Pr7Ni5In6Ge3 (P-6)

The starting structure is Materials Project mp-1220063.

VASP relaxed the atoms and the lattice in PBE, with PBE PAW potentials (Ni_pv, Ge_d, In_d, Pr_3), a 520 eV cutoff, Gaussian smearing of 0.1 eV and 3×3×6 k-points along the computed cell's own vectors. The spins are collinear and spin–orbit coupling is left out, so no moment has an orbital part. An atom's moment is the part within a sphere round it, so the atoms' moments needn't add up to the cell's.

Computing times, on virtual CPUs of a shared server
Method | k-points | Work | Runs | Total CPU time
PBE (VASP) | 3×3×6 | 1 cell of 21 atoms, relaxed | 5 | 9 h
A total includes any relaxation, mostly from another method's geometry, and further runs for band edges, spin states, other properties or references, whose cells and meshes can differ.

The 4f electrons of Pr are frozen in the core, as in Pr³⁺, so no computed moment includes theirs. By Hund's rules the free ion has 3.2 μB, from spin and orbit together, and a crystal's field can lower that. The PBE formation energy is against the pure elements, each relaxed by the same method, and has no fitted corrections. In a test on known compounds, such values lay typically 0.05 eV per atom from measured enthalpies, and over 0.18 in one case of ten. It doesn't show whether the crystal is stable against other compounds.

The crystal is hexagonal (P-6). Its 21-atom cell in extended XYZ format, in Å:
21
Lattice="11.49 0 0 -5.745 9.9506 0 0 0 4.18" pbc="T T T"
Ni 0 0 0
Ni 5.745 3.317 0
Ni -2.363 7.452 2.09
Ni 1.89 8.271 2.09
Ni 0.473 4.178 2.09
Ge 2.206 5.865 2.09
Ge -1.769 5.108 2.09
Ge -0.437 8.929 2.09
In 9.655 0.159 2.09
In 1.055 1.51 2.09
In 6.525 8.282 2.09
In 7.569 3.093 2.09
In 4.639 1.85 2.09
In 5.027 5.008 2.09
Pr 0 6.634 0
Pr 3.865 7.477 0
Pr -1.202 2.865 0
Pr -2.663 9.559 0
Pr 7.567 5.886 0
Pr 7.059 0.454 0
Pr 2.609 3.61 0

Spin moments in μB, without the 4f electrons of Pr, in the same order of atoms:
PBE: 0.00 0.00 0.00 0.00 0.00 0.00 0.00 0.00 0.00 0.00 0.00 0.00 0.00 0.00 0.00 0.00 0.00 0.00 0.00 0.00 0.00

Net spin moment of the 21-atom cell, without the 4f electrons of Pr: PBE gives 0.00 μB
Formation energy: PBE gives −0.596 eV/atom
Volume: PBE gives 22.76 Å³ per atom

In PBE the state given has no atom with a moment of 0.1 μB or more, and no gap or one of under 0.1 eV. Its spins started with sizes of 1.5 μB on Ni. The crystal was first relaxed from a start with parallel spins, and two other patterns of signs were then tried at that geometry. Both ended with much the same moments as the first. An order that wasn't tried may lie lower. The relaxation kept the symmetry of the atoms and their starting spins. Any distortions of under 0.02 Å were then averaged out.